Relaxed structures: VC

The crystal structure of VC was changed from Cmcm to rocksalt, wurtzite or NiAs type. The composition was held, and the atoms and the lattice relaxed within each structure's symmetry.

VC (Fm-3m), relaxed in PBEsol (ABINIT):
{"group": "Fm-3m", "cell": {"a": 4.125}, "sites": [["C", "4b", 0, 0, 0.5], ["V", "4a", 0, 0, 0]]}

VC (Fm-3m), relaxed in MS1 (VASP):
{"group": "Fm-3m", "cell": {"a": 4.148}, "sites": [["C", "4b", 0, 0, 0.5], ["V", "4a", 0, 0, 0]]}

VC (Fm-3m), relaxed in vdW-DF (SIESTA):
{"group": "Fm-3m", "cell": {"a": 4.214}, "sites": [["C", "4b", 0, 0, 0.5], ["V", "4a", 0, 0, 0]]}

VC (P63/mmc), started as wurtzite, relaxed in PBEsol (ABINIT):
{"group": "P6_3/mmc", "cell": {"a": 3.434, "c": 4.052}, "sites": [["C", "2c", "1/3", "2/3", 0.25], ["V", "2d", "1/3", "2/3", 0.75]]}

VC (P63/mmc), started as wurtzite, relaxed in r2SCAN (VASP):
{"group": "P6_3/mmc", "cell": {"a": 3.446, "c": 4.076}, "sites": [["C", "2c", "1/3", "2/3", 0.25], ["V", "2d", "1/3", "2/3", 0.75]]}

VC (P63/mmc), started as wurtzite, relaxed in MS1 (VASP):
{"group": "P6_3/mmc", "cell": {"a": 3.461, "c": 4.078}, "sites": [["C", "2c", "1/3", "2/3", 0.25], ["V", "2d", "1/3", "2/3", 0.75]]}

VC (P63/mmc), started as wurtzite, relaxed in vdW-DF (SIESTA):
{"group": "P6_3/mmc", "cell": {"a": 3.494, "c": 4.145}, "sites": [["C", "2c", "1/3", "2/3", 0.25], ["V", "2d", "1/3", "2/3", 0.75]]}

VC (P63/mmc), started as NiAs type, relaxed in PBEsol (ABINIT):
{"group": "P6_3/mmc", "cell": {"a": 2.884, "c": 5.097}, "sites": [["C", "2c", "1/3", "2/3", 0.25], ["V", "2a", 0, 0, 0]]}

VC (P63/mmc), started as NiAs type, relaxed in r2SCAN (VASP):
{"group": "P6_3/mmc", "cell": {"a": 2.917, "c": 5.073}, "sites": [["C", "2c", "1/3", "2/3", 0.25], ["V", "2a", 0, 0, 0]]}

VC (P63/mmc), started as NiAs type, relaxed in MS1 (VASP):
{"group": "P6_3/mmc", "cell": {"a": 2.923, "c": 5.068}, "sites": [["C", "2c", "1/3", "2/3", 0.25], ["V", "2a", 0, 0, 0]]}

VC (P63/mmc), started as NiAs type, relaxed in vdW-DF (SIESTA):
{"group": "P6_3/mmc", "cell": {"a": 2.958, "c": 5.162}, "sites": [["C", "2c", "1/3", "2/3", 0.25], ["V", "2a", 0, 0, 0]]}
